Crystal record: Eu2Cu3Ga5 (P-4m2)

The starting structure is that of Nd2Cu3Ga5 (P-4m2), with Nd replaced by Eu.

Method
VASP relaxed the atoms and the lattice in PBE+U, with PBE PAW potentials (Cu, Ga_d, Eu), a 520 eV cutoff, Gaussian smearing of 0.1 eV, U = 6 eV on Eu f and 4×4×3 k-points along the computed cell's own vectors. The spins are collinear and spin–orbit coupling is left out, so no moment has an orbital part. An atom's moment is the part within a sphere round it, so the atoms' moments needn't add up to the cell's. In a test, a search of spin orders like the one below ended with antiparallel spins for three in four known antiferromagnets, and with parallel ones for seven in eight ferromagnets.

Computing times, on virtual CPUs of a shared Intel Xeon server
Method | k-points | Work | Runs | Total CPU time
PBE+U (VASP) | 4×4×3 | 1 cell of 20 atoms, relaxed | 21 | 47 h
A total includes any relaxation, mostly from another method's geometry, and further runs for band edges, spin states, other properties or references, whose cells and meshes can differ.

The PBE+U formation energy is against the pure elements, each relaxed by the same method, and has no fitted corrections. In a test on known compounds, such values lay typically 0.05 eV per atom from measured enthalpies, and over 0.18 in one case of ten. It doesn't show whether the crystal is stable against other compounds.

Results
Net spin moment of the 20-atom cell: PBE+U gives 0.00 μB
Formation energy: PBE+U gives −0.342 eV/atom
Volume: PBE+U gives 19.55 Å³ per atom

In PBE+U the state given has antiparallel spins that cancel, and no gap or one of under 0.1 eV. Its spins started with sizes of 7 μB on Eu. The cell was doubled to hold this order. The crystal was first relaxed from a start with parallel spins, and two other patterns of signs were then tried at that geometry. The lower lay 5 meV per atom of Eu below the first state, so it was relaxed in its turn and is the one given. The first had parallel spins, with a net moment of 28.77 μB for this cell. So small a difference leaves the true order open. The relaxation kept the symmetry of the atoms and their starting spins. Any distortions of under 0.02 Å were then averaged out.

Structure
The crystal is tetragonal (P-4m2). Its 20-atom cell in extended XYZ format, in Å:
20
Lattice="-4.3582 -4.3582 0 -4.3582 4.3582 0 0 0 -10.2918" pbc="T T T"
Cu 0 0 -5.146
Cu 0 0 0
Cu -2.179 -2.179 -5.146
Cu -4.358 0 -5.146
Cu -4.358 0 0
Cu -2.179 2.179 -5.146
Ga -4.358 -2.179 -1.393
Ga -6.537 0 -6.298
Ga -6.537 0 -8.899
Ga -4.358 -2.179 -3.994
Ga -2.179 -2.179 0
Ga -4.358 2.179 -1.393
Ga -2.179 0 -6.298
Ga -2.179 0 -8.899
Ga -4.358 2.179 -3.994
Ga -2.179 2.179 0
Eu -6.537 0 -2.646
Eu -4.358 -2.179 -7.646
Eu -2.179 0 -2.646
Eu -4.358 2.179 -7.646

Spin moments in μB, in the same order of atoms:
PBE+U: 0.00 0.00 0.00 0.00 0.00 0.00 0.01 −0.01 0.01 −0.01 0.00 −0.01 0.01 −0.01 0.01 0.00 6.72 6.72 −6.72 −6.72